CaAg2GeS4 (I222)

This crystal was modelled from BaAg2GeS4 (I222) by replacing Ba by Ca.

How was it computed?
The geometry is from r2SCAN (our DFT code, 500 eV cutoff) under symmetry constraints. Single-point runs followed with the hybrid HSE06 (VASP). Values from PBEsol (our DFT code) follow a separate relaxation.

Computing times, on virtual CPUs of a shared AMD EPYC server
Method | k-points | One run
r2SCAN (our DFT code) | 5×5×5 | 57 s on 1 CPU
PBEsol (our DFT code) | 5×5×5 | 53 s on 1 CPU
r2SCAN+rVV10 (VASP) | 5×5×5 | not given
v2-sregTM (VASP) | 5×5×5 | not given
HSE06 (VASP) | 3×3×3 | not given
HISS+SOC (our DFT code) | 3×3×3 | 3.2 min on 4 CPUs
One run is the wall time to compute the 8-atom cell from scratch, at fixed geometry with those k-points, plus any analysis of its bands, orbitals and charges, which differs between methods. Semilocal runs correct the energies, forces and stresses of HISS+SOC (our DFT code) for a coarse k-mesh, and a single run's time leaves them out.

The formation energy's elemental references include the S8 molecule.

Where are the atoms?
The crystal is orthorhombic (I222). Its primitive cell in extended XYZ format, in Å:
8
Lattice="-3.4226 3.5792 3.5745 3.4226 -3.5792 3.5745 3.4226 3.5792 -3.5745" pbc="T T T"
S 1.277 2.307 1.299
S 2.146 1.272 4.873
S 1.277 4.851 -1.299
S 2.146 -1.272 2.276
Ge 0 3.579 0
Ag 0 0 2.083
Ag 0 0 5.066
Ca 3.423 0 0

What does the calculation predict?
Property | Method and value
Band gap (eV) | r2SCAN gives 0.67, HSE06 gives 1.27, PBEsol gives 0.08
Formation energy (eV/atom) | r2SCAN gives −0.836, PBEsol gives −0.709
Volume per atom (Å³) | r2SCAN gives 21.89, PBEsol gives 20.96
Bulk modulus (GPa) | PBEsol gives 49

In r2SCAN the gap is indirect; the valence edge is mainly S p and Ag d; the conduction edge is mainly Ag s and S s. The hybrid HISS+SOC in our DFT code disagrees on the band gap, giving 1.77 eV. The machine-learned potential PET-OMat-S disagrees on the bulk modulus, giving 30 GPa.

What is known of its stability?
At 0 K, r2SCAN finds it unstable, with imaginary vibration at the zone centre (down to 60i cm⁻¹), though PBEsol finds no imaginary vibration at the zone centre.